Computed properties of Ga5SbP6 (P3m1)

Ga5SbP6 was modelled from Ga5AlP6 (P3m1; itself made from GaP by substitution) by replacing Al by Sb.

Method
Structure relaxed by PBEsol in the program VASP. Relaxed separately: the machine-learned potential PET-OMat-S.

Computing times, on virtual CPUs of a shared server
Method | k-points | One run
PBEsol (VASP) | 9×9×2 | not given
r2SCAN+D3(BJ) (GPAW) | 9×9×2 | 2.5 min on 8 CPUs
PET-OMat-S | n/a | under 1 s on 1 CPU
One run is the wall time to compute the 12-atom cell from scratch, at fixed geometry with those k-points, plus any analysis of its bands, orbitals and charges, which differs between methods.

A machine-learned potential finds that this structure, once disturbed, distorts and gains at least 49 meV per atom. The density of states is a broadened average over interpolated bands, and can be 20% or more from the value at the Fermi level itself. The formation energy's elemental references include orthorhombic P.

Structure
The crystal is trigonal (P3m1). Its primitive cell in fractional coordinates:
a, b, c = 3.842, 3.842, 20.136 Å; α, β, γ = 90°, 90°, 120°
Sb 0.3333 0.6667 0.1645
P 0 0 0.86
P 0.6667 0.3333 0.7043
P 0.3333 0.6667 0.5482
P 0 0 0.3918
P 0.6667 0.3333 0.2355
P 0.3333 0.6667 0.0157
Ga 0 0 0.9782
Ga 0.6667 0.3333 0.8222
Ga 0.3333 0.6667 0.666
Ga 0 0 0.5098
Ga 0.6667 0.3333 0.354

Properties
Property | Method and value
Formation energy (eV/atom) | PBEsol gives −0.215, PET-OMat-S gives −0.249
Volume per atom (Å³) | PBEsol gives 21.45, PET-OMat-S gives 22.36
Density of states within 0.4 eV of E_F (states/eV per atom) | PBEsol gives 0.26

It has no band gap in PBEsol.

Stability
At 0 K, PET-OMat-S finds it unstable against strain.